Relaxed structures: TiNbAl6

Films of TiNbAl6 with (010) faces were cut to different thicknesses. Each has the bulk's composition, and bare surfaces. Indices refer to the conventional cell of the ordered crystal (C2/m). On the tetragonal axes of the simpler crystal in which Ti and Nb aren't told apart, (010) is of the type {100}. The in-plane lattice was held at the bulk's, and all atoms relaxed.

TiNbAl6 (C2/m), relaxed in PBE (VASP):
{"group": "C2/m", "cell": {"a": 9.462, "b": 3.842, "c": 7.693, "beta": 114.05}, "sites": [["Al", "4i", 0.0013, 0.5, 0.2531], ["Al", "4i", 0.2489, 0.5, 0.6247], ["Al", "4i", 0.2496, 0, 0.8747], ["Nb", "2a", 0, 0, 0], ["Ti", "2c", 0, 0, 0.5]]}

The (010) surface of TiNbAl6 (C2/m), 3.8 Å film, relaxed in PBE (VASP):
16
Lattice="9.4549 0.0001 0 -3.1219 7.0306 0 0 0 14.9212" pbc="T T F"
Ti 4.727 0 6.412
Al 5.922 2.599 6.402
Al 0.411 4.432 6.402
Al 2.063 0.877 6.62
Al 8.474 1.723 6.58
Nb 3.167 3.515 6.565
Al -2.141 5.307 6.58
Al 4.27 6.154 6.62
Al 4.147 1.792 8.341
Al 1.103 2.638 8.301
Al 5.23 4.392 8.301
Al 2.186 5.239 8.341
Nb 0 0 8.356
Al 6.699 0.917 8.519
Ti -1.561 3.515 8.51
Al -0.366 6.114 8.519

The (010) surface of TiNbAl6 (C2/m), 5.8 Å film, relaxed in PBE (VASP):
24
Lattice="9.4549 0.0001 0 -3.1219 7.0306 0 0 0 16.8425" pbc="T T F"
Ti 4.727 0 6.5
Al 2.019 0.944 6.484
Al 8.595 1.745 6.545
Al 5.861 2.664 6.459
Al 0.472 4.367 6.459
Al -2.262 5.286 6.545
Al 4.314 6.087 6.484
Nb 3.167 3.515 6.558
Nb 0 0 8.421
Al 6.68 0.86 8.421
Al 3.971 1.753 8.421
Al 1.192 2.631 8.421
Ti -1.561 3.515 8.421
Al 5.141 4.4 8.421
Al 2.362 5.278 8.421
Al -0.347 6.171 8.421
Ti 4.727 0 10.342
Al 8.595 1.745 10.297
Nb 3.167 3.515 10.285
Al -2.262 5.286 10.297
Al 2.019 0.944 10.358
Al 5.861 2.664 10.383
Al 0.472 4.367 10.383
Al 4.314 6.087 10.358

The (010) surface of TiNbAl6 (C2/m), 7.7 Å film, relaxed in PBE (VASP):
32
Lattice="9.4549 0.0001 0 -3.1219 7.0306 0 0 0 18.7637" pbc="T T F"
Ti 4.727 0 6.515
Al 2.011 0.931 6.475
Al 8.588 1.74 6.509
Al 5.866 2.665 6.466
Al 0.467 4.366 6.466
Al -2.255 5.29 6.509
Al 4.322 6.099 6.475
Nb 3.167 3.515 6.595
Nb 0 0 8.423
Al 6.702 0.87 8.39
Al 3.964 1.748 8.429
Al 1.182 2.623 8.398
Ti -1.561 3.515 8.422
Al 5.151 4.408 8.398
Al 2.369 5.283 8.429
Al -0.369 6.16 8.39
Ti 4.727 0 10.341
Al 8.658 1.767 10.335
Nb 3.167 3.515 10.341
Al -2.325 5.263 10.335
Al 1.985 0.892 10.366
Al 5.92 2.645 10.374
Al 0.413 4.385 10.374
Al 4.348 6.138 10.366
Nb 0 0 12.168
Ti -1.561 3.515 12.248
Al 6.755 0.85 12.298
Al 4.034 1.775 12.254
Al 1.156 2.584 12.289
Al 5.177 4.447 12.289
Al 2.299 5.256 12.254
Al -0.422 6.18 12.298

The (010) surface of TiNbAl6 (C2/m), 9.6 Å film, relaxed in PBE (VASP):
40
Lattice="9.4549 0.0001 0 -3.1219 7.0306 0 0 0 20.6849" pbc="T T F"
Ti 4.727 0 6.49
Al 2.008 0.938 6.456
Al 8.585 1.73 6.519
Al 5.865 2.67 6.451
Al 0.468 4.361 6.451
Al -2.252 5.301 6.519
Al 4.325 6.093 6.456
Nb 3.167 3.515 6.579
Nb 0 0 8.443
Al 6.697 0.868 8.382
Al 3.962 1.745 8.406
Al 1.193 2.628 8.392
Ti -1.561 3.515 8.43
Al 5.14 4.403 8.392
Al 2.371 5.286 8.406
Al -0.364 6.162 8.382
Ti 4.727 0 10.342
Al 1.984 0.888 10.342
Al 8.664 1.767 10.342
Al 5.917 2.644 10.342
Nb 3.167 3.515 10.342
Al 0.416 4.387 10.342
Al -2.331 5.264 10.342
Al 4.349 6.143 10.342
Nb 0 0 12.242
Al 6.697 0.868 12.303
Al 3.962 1.745 12.279
Al 1.193 2.628 12.292
Ti -1.561 3.515 12.255
Al 5.14 4.403 12.292
Al 2.371 5.286 12.279
Al -0.364 6.162 12.303
Nb 3.167 3.515 14.106
Ti 4.727 0 14.195
Al 2.008 0.938 14.229
Al 8.585 1.73 14.166
Al 5.865 2.67 14.234
Al 0.468 4.361 14.234
Al -2.252 5.301 14.166
Al 4.325 6.093 14.229
